Relaxed structures: In3Al2NP4

In In3Al2NP4, every P atom was replaced by As or Sb. Each began in the structure of In3Al2NP4, and the atoms and the lattice relaxed within its symmetry.

In3Al2NP4 (R3m), relaxed in r2SCAN:
{"group": "R3m", "cell": {"a": 3.926, "c": 48.008}, "sites": [["Al", "3a", 0, 0, 0.0068], ["Al", "3a", 0, 0, 0.2007], ["In", "3a", 0, 0, 0.3914], ["In", "3a", 0, 0, 0.6041], ["In", "3a", 0, 0, 0.7986], ["N", "3a", 0, 0, 0.0457], ["P", "3a", 0, 0, 0.2497], ["P", "3a", 0, 0, 0.4442], ["P", "3a", 0, 0, 0.657], ["P", "3a", 0, 0, 0.8516]]}

In3Al2NP4 (R3m), relaxed in PBEsol:
{"group": "R3m", "cell": {"a": 3.914, "c": 47.858}, "sites": [["Al", "3a", 0, 0, 0.7993], ["Al", "3a", 0, 0, 0.9932], ["In", "3a", 0, 0, 0.2015], ["In", "3a", 0, 0, 0.3958], ["In", "3a", 0, 0, 0.6087], ["N", "3a", 0, 0, 0.9541], ["P", "3a", 0, 0, 0.1485], ["P", "3a", 0, 0, 0.343], ["P", "3a", 0, 0, 0.5558], ["P", "3a", 0, 0, 0.7503]]}

In3Al2NAs4 (R3m), relaxed in r2SCAN:
{"group": "R3m", "cell": {"a": 4.044, "c": 49.421}, "sites": [["Al", "3a", 0, 0, 0.7993], ["Al", "3a", 0, 0, 0.9919], ["As", "3a", 0, 0, 0.1487], ["As", "3a", 0, 0, 0.3422], ["As", "3a", 0, 0, 0.5566], ["As", "3a", 0, 0, 0.75], ["In", "3a", 0, 0, 0.202], ["In", "3a", 0, 0, 0.3952], ["In", "3a", 0, 0, 0.6097], ["N", "3a", 0, 0, 0.9543]]}

In3Al2NAs4 (R3m), relaxed in PBEsol:
{"group": "R3m", "cell": {"a": 4.031, "c": 49.382}, "sites": [["Al", "3a", 0, 0, 0.0082], ["Al", "3a", 0, 0, 0.2006], ["As", "3a", 0, 0, 0.25], ["As", "3a", 0, 0, 0.4433], ["As", "3a", 0, 0, 0.6578], ["As", "3a", 0, 0, 0.8511], ["In", "3a", 0, 0, 0.3901], ["In", "3a", 0, 0, 0.605], ["In", "3a", 0, 0, 0.798], ["N", "3a", 0, 0, 0.046]]}

In3Al2NAs4 (R3m), held on the lattice of In3Al2NP4, relaxed in r2SCAN:
{"group": "R3m", "cell": {"a": 3.926, "c": 48.009}, "sites": [["Al", "3a", 0, 0, 0.008], ["Al", "3a", 0, 0, 0.2004], ["As", "3a", 0, 0, 0.2497], ["As", "3a", 0, 0, 0.443], ["As", "3a", 0, 0, 0.6579], ["As", "3a", 0, 0, 0.8513], ["In", "3a", 0, 0, 0.3901], ["In", "3a", 0, 0, 0.605], ["In", "3a", 0, 0, 0.7982], ["N", "3a", 0, 0, 0.0463]]}

In3Al2NAs4 (R3m), held on the lattice of In3Al2NP4, relaxed in PBEsol:
{"group": "R3m", "cell": {"a": 3.914, "c": 47.86}, "sites": [["Al", "3a", 0, 0, 0.0082], ["Al", "3a", 0, 0, 0.2004], ["As", "3a", 0, 0, 0.2497], ["As", "3a", 0, 0, 0.4428], ["As", "3a", 0, 0, 0.658], ["As", "3a", 0, 0, 0.8511], ["In", "3a", 0, 0, 0.3898], ["In", "3a", 0, 0, 0.6052], ["In", "3a", 0, 0, 0.7982], ["N", "3a", 0, 0, 0.0467]]}
